Relaxed structures: TiFeNiAl

Biaxial strain was applied to TiFeNiAl in the (001) plane. Positive strain is tensile. The atoms and the rest of the lattice relaxed, so that the only stress is the imposed one.

TiFeNiAl (F-43m), spin-polarized, relaxed in LDA (VASP):
{"group": "F-43m", "cell": {"a": 5.733}, "sites": [["Al", "4b", 0, 0, 0.5], ["Fe", "4d", 0.25, 0.25, 0.75], ["Ni", "4c", 0.25, 0.25, 0.25], ["Ti", "4a", 0, 0, 0]]}

TiFeNiAl (F-43m), spin-polarized, relaxed in mBEEF (VASP):
{"group": "F-43m", "cell": {"a": 5.819}, "sites": [["Al", "4b", 0, 0, 0.5], ["Fe", "4d", 0.25, 0.25, 0.75], ["Ni", "4c", 0.25, 0.25, 0.25], ["Ti", "4a", 0, 0, 0]]}

TiFeNiAl (F-43m), +1.5% biaxial strain in the (001) plane, spin-polarized, relaxed in r2SCAN (our DFT code):
{"group": "I-4m2", "cell": {"a": 4.19, "c": 5.764}, "sites": [["Al", "2b", 0, 0, 0.5], ["Fe", "2d", 0, 0.5, 0.75], ["Ni", "2c", 0, 0.5, 0.25], ["Ti", "2a", 0, 0, 0]]}

TiFeNiAl (F-43m), +1.5% biaxial strain in the (001) plane, spin-polarized, relaxed in PBEsol (our DFT code):
{"group": "I-4m2", "cell": {"a": 4.152, "c": 5.673}, "sites": [["Al", "2b", 0, 0, 0.5], ["Fe", "2d", 0, 0.5, 0.75], ["Ni", "2c", 0, 0.5, 0.25], ["Ti", "2a", 0, 0, 0]]}

TiFeNiAl (F-43m), +1.5% biaxial strain in the (001) plane, spin-polarized, relaxed in LDA (VASP):
{"group": "I-4m2", "cell": {"a": 4.115, "c": 5.619}, "sites": [["Al", "2b", 0, 0, 0.5], ["Fe", "2d", 0, 0.5, 0.75], ["Ni", "2c", 0, 0.5, 0.25], ["Ti", "2a", 0, 0, 0]]}

TiFeNiAl (F-43m), +1.5% biaxial strain in the (001) plane, spin-polarized, relaxed in mBEEF (VASP):
{"group": "I-4m2", "cell": {"a": 4.176, "c": 5.739}, "sites": [["Al", "2b", 0, 0, 0.5], ["Fe", "2d", 0, 0.5, 0.75], ["Ni", "2c", 0, 0.5, 0.25], ["Ti", "2a", 0, 0, 0]]}

TiFeNiAl (F-43m), +3% biaxial strain in the (001) plane, spin-polarized, relaxed in r2SCAN (our DFT code):
{"group": "I-4m2", "cell": {"a": 4.252, "c": 5.7}, "sites": [["Al", "2b", 0, 0, 0.5], ["Fe", "2d", 0, 0.5, 0.75], ["Ni", "2c", 0, 0.5, 0.25], ["Ti", "2a", 0, 0, 0]]}

TiFeNiAl (F-43m), +3% biaxial strain in the (001) plane, spin-polarized, relaxed in PBEsol (our DFT code):
{"group": "I-4m2", "cell": {"a": 4.214, "c": 5.598}, "sites": [["Al", "2b", 0, 0, 0.5], ["Fe", "2c", 0, 0.5, 0.25], ["Ni", "2d", 0, 0.5, 0.75], ["Ti", "2a", 0, 0, 0]]}

TiFeNiAl (F-43m), +3% biaxial strain in the (001) plane, spin-polarized, relaxed in LDA (VASP):
{"group": "I-4m2", "cell": {"a": 4.175, "c": 5.544}, "sites": [["Al", "2b", 0, 0, 0.5], ["Fe", "2c", 0, 0.5, 0.25], ["Ni", "2d", 0, 0.5, 0.75], ["Ti", "2a", 0, 0, 0]]}

TiFeNiAl (F-43m), +3% biaxial strain in the (001) plane, spin-polarized, relaxed in mBEEF (VASP):
{"group": "I-4m2", "cell": {"a": 4.238, "c": 5.673}, "sites": [["Al", "2b", 0, 0, 0.5], ["Fe", "2c", 0, 0.5, 0.25], ["Ni", "2d", 0, 0.5, 0.75], ["Ti", "2a", 0, 0, 0]]}

TiFeNiAl (F-43m), +4.5% biaxial strain in the (001) plane, spin-polarized, relaxed in r2SCAN (our DFT code):
{"group": "I-4m2", "cell": {"a": 4.314, "c": 5.636}, "sites": [["Al", "2b", 0, 0, 0.5], ["Fe", "2d", 0, 0.5, 0.75], ["Ni", "2c", 0, 0.5, 0.25], ["Ti", "2a", 0, 0, 0]]}

TiFeNiAl (F-43m), +4.5% biaxial strain in the (001) plane, spin-polarized, relaxed in PBEsol (our DFT code):
{"group": "I-4m2", "cell": {"a": 4.275, "c": 5.544}, "sites": [["Al", "2b", 0, 0, 0.5], ["Fe", "2d", 0, 0.5, 0.75], ["Ni", "2c", 0, 0.5, 0.25], ["Ti", "2a", 0, 0, 0]]}

TiFeNiAl (F-43m), +4.5% biaxial strain in the (001) plane, spin-polarized, relaxed in LDA (VASP):
{"group": "I-4m2", "cell": {"a": 4.236, "c": 5.49}, "sites": [["Al", "2b", 0, 0, 0.5], ["Fe", "2d", 0, 0.5, 0.75], ["Ni", "2c", 0, 0.5, 0.25], ["Ti", "2a", 0, 0, 0]]}

TiFeNiAl (F-43m), +4.5% biaxial strain in the (001) plane, spin-polarized, relaxed in mBEEF (VASP):
{"group": "I-4m2", "cell": {"a": 4.299, "c": 5.604}, "sites": [["Al", "2b", 0, 0, 0.5], ["Fe", "2d", 0, 0.5, 0.75], ["Ni", "2c", 0, 0.5, 0.25], ["Ti", "2a", 0, 0, 0]]}

TiFeNiAl (F-43m), +4.5% biaxial strain in the (001) plane, other dimensions held, spin-polarized, relaxed in r2SCAN (our DFT code) (doubtful):
{"group": "I-4m2", "cell": {"a": 4.314, "c": 5.838}, "sites": [["Al", "2b", 0, 0, 0.5], ["Fe", "2d", 0, 0.5, 0.75], ["Ni", "2c", 0, 0.5, 0.25], ["Ti", "2a", 0, 0, 0]]}

TiFeNiAl (F-43m), +4.5% biaxial strain in the (001) plane, other dimensions held, spin-polarized, relaxed in PBEsol (our DFT code):
{"group": "I-4m2", "cell": {"a": 4.275, "c": 5.785}, "sites": [["Al", "2b", 0, 0, 0.5], ["Fe", "2d", 0, 0.5, 0.75], ["Ni", "2c", 0, 0.5, 0.25], ["Ti", "2a", 0, 0, 0]]}

TiFeNiAl (F-43m), +4.5% biaxial strain in the (001) plane, other dimensions held, spin-polarized, relaxed in LDA (VASP) (doubtful):
{"group": "I-4m2", "cell": {"a": 4.236, "c": 5.733}, "sites": [["Al", "2b", 0, 0, 0.5], ["Fe", "2d", 0, 0.5, 0.75], ["Ni", "2c", 0, 0.5, 0.25], ["Ti", "2a", 0, 0, 0]]}

TiFeNiAl (F-43m), +4.5% biaxial strain in the (001) plane, other dimensions held, spin-polarized, relaxed in mBEEF (VASP):
{"group": "I-4m2", "cell": {"a": 4.299, "c": 5.819}, "sites": [["Al", "2b", 0, 0, 0.5], ["Fe", "2d", 0, 0.5, 0.75], ["Ni", "2c", 0, 0.5, 0.25], ["Ti", "2a", 0, 0, 0]]}
